Relaxed structures: InGaPAs

The amount of Cd in InGaPAs was varied, by putting it in place of one Ga atom in cells of 28 and 16 atoms. In each cell the atoms and the lattice relaxed.

Cd substituting for Ga in InGaPAs (R3m), 14.3% Cd, relaxed in PBE (VASP):
{"group": "R3", "cell": {"a": 10.98, "c": 20.444}, "sites": [["As", "3a", 0, 0, 0.504], ["As", "9b", 0.0447, 0.8057, 0.1718], ["As", "9b", 0.1337, 0.4166, 0.5021], ["Cd", "3a", 0, 0, 0.8776], ["Ga", "9b", 0.0479, 0.8116, 0.5451], ["Ga", "9b", 0.1411, 0.4305, 0.8768], ["In", "3a", 0, 0, 0.3723], ["In", "9b", 0.0471, 0.8089, 0.0411], ["In", "9b", 0.1406, 0.4251, 0.3724], ["P", "3a", 0, 0, 0.0015], ["P", "9b", 0.0482, 0.8105, 0.662], ["P", "9b", 0.1447, 0.4283, 0.9935]]}

Cd substituting for Ga in InGaPAs (R3m), 25% Cd, relaxed in PBE (VASP):
{"group": "R3m", "cell": {"a": 8.35, "c": 20.42}, "sites": [["As", "3a", 0, 0, 0.4953], ["As", "9b", 0.0113, 0.5057, 0.4966], ["Cd", "3a", 0, 0, 0.1235], ["Ga", "9b", 0.1679, 0.3358, 0.4561], ["In", "3a", 0, 0, 0.6274], ["In", "9b", 0.0016, 0.5008, 0.6269], ["P", "3a", 0, 0, 0.0003], ["P", "9b", 0.0006, 0.5003, 0.0049]]}
